Relaxed structures: ZrSn2SSe5

Sheets with different numbers of layers were taken from layered ZrSn2SSe5, stacked as in the bulk. Each sheet stands free in vacuum, and its atoms and in-plane lattice relaxed.

ZrSn2SSe5 (Cm), relaxed in HSE06+D3 (VASP):
{"group": "Cm", "cell": {"a": 14.187, "b": 3.782, "c": 9.221, "beta": 107.11}, "sites": [["S", "2a", 0.0396, 0, 0.3043], ["Se", "2a", 0.1294, 0.5, 0.0253], ["Se", "2a", 0.197, 0.5, 0.6279], ["Se", "2a", 0.3088, 0, 0.3585], ["Se", "2a", 0.3528, 0, 0.9702], ["Se", "2a", 0.4749, 0.5, 0.7089], ["Sn", "2a", 0.1699, 0.5, 0.3255], ["Sn", "2a", 0.3371, 0, 0.6613], ["Zr", "2a", 0.4905, 0.5, 0.0182]]}

A sheet of ZrSn2SSe5 (Cm), 1 layer, relaxed in HSE06+D3 (VASP):
9
Lattice="10.0238 0.0001 0 -0.7142 3.7158 0 0 0 16.4541" pbc="T T F"
Se 4.266 0.82 6.57
Se 0.607 2.043 6.749
Se 7.252 3.32 6.704
Sn 6.429 1.236 8.14
Sn 2.833 2.471 8.127
Zr 0.064 0.012 8.487
S 2.251 0.433 9.659
Se 4.982 2.884 9.707
Se 8.554 1.644 9.924

A sheet of ZrSn2SSe5 (Cm), 1 layer, relaxed in rVV10 (our DFT code):
9
Lattice="10.2057 -0.0062 0 -0.7295 3.7954 0 0 0 16.4541" pbc="T T F"
Se 4.349 0.836 6.459
Se 7.459 3.401 6.683
Se 0.559 2.075 6.766
Sn 6.543 1.258 8.095
Sn 2.87 2.519 8.061
Zr 0.081 0.016 8.604
S 2.297 0.441 9.689
Se 5.05 2.938 9.712
Se 8.697 1.672 9.997

A sheet of ZrSn2SSe5 (Cm), 1 layer, relaxed in r2SCAN+D3(BJ) (our DFT code):
9
Lattice="10.0518 0 0 -0.7163 3.7265 0 0 0 16.4541" pbc="T T F"
Se 4.282 0.823 6.562
Se 0.611 2.049 6.741
Se 7.269 3.329 6.697
Sn 6.45 1.24 8.149
Sn 2.842 2.478 8.126
Zr 0.064 0.012 8.482
S 2.252 0.433 9.663
Se 4.993 2.892 9.723
Se 8.579 1.649 9.923

A sheet of ZrSn2SSe5 (Cm), 2 layers, relaxed in HSE06+D3 (VASP):
18
Lattice="10.0216 0.0003 0 -0.714 3.7147 0 0 0 22.5547" pbc="T T F"
Se 4.262 0.819 6.441
Se 0.615 2.044 6.595
Se 7.238 3.317 6.557
Sn 6.427 1.235 8.006
Sn 2.83 2.47 7.999
Zr 0.061 0.012 8.322
S 2.24 0.431 9.521
Se 4.984 2.884 9.575
Se 8.558 1.645 9.765
Se 0.825 2.084 12.812
Se 4.521 0.869 12.946
Se 7.179 3.306 13
Sn 0.103 0.02 14.366
Sn 2.986 2.5 14.383
Zr 6.639 1.276 14.733
Se 2.251 0.433 15.947
S 8.83 1.697 15.898
Se 5.104 2.907 16.172

A sheet of ZrSn2SSe5 (Cm), 2 layers, relaxed in rVV10 (our DFT code):
18
Lattice="10.2271 -0.0047 0 -0.7305 3.8005 0 0 0 22.5547" pbc="T T F"
Se 4.36 0.838 6.467
Se 7.445 3.401 6.647
Se 0.587 2.083 6.705
Sn 6.562 1.261 8.096
Sn 2.88 2.524 8.064
Zr 0.083 0.016 8.512
S 2.278 0.438 9.67
Se 5.07 2.945 9.728
Se 8.744 1.681 9.934
Se 0.85 2.134 12.587
Se 4.685 0.901 12.802
Se 7.261 3.366 12.905
Sn 0.091 0.017 14.188
Sn 3.041 2.555 14.224
Zr 6.784 1.304 14.735
Se 2.274 0.437 15.839
S 9.004 1.731 15.809
Se 5.191 2.968 16.128

A sheet of ZrSn2SSe5 (Cm), 2 layers, relaxed in r2SCAN+D3(BJ) (our DFT code):
18
Lattice="10.0522 0.0007 0 -0.7161 3.7254 0 0 0 22.5547" pbc="T T F"
Se 4.292 0.825 6.518
Se 7.271 3.329 6.628
Se 0.639 2.054 6.665
Sn 6.465 1.243 8.092
Sn 2.856 2.48 8.084
Zr 0.079 0.015 8.392
S 2.254 0.433 9.611
Se 5.015 2.896 9.677
Se 8.603 1.654 9.839
Se 0.818 2.089 12.723
Se 4.513 0.867 12.858
Se 7.186 3.313 12.911
Sn 0.09 0.017 14.285
Sn 2.983 2.505 14.315
Zr 6.641 1.277 14.644
S 8.835 1.698 15.819
Se 2.239 0.43 15.885
Se 5.106 2.913 16.092
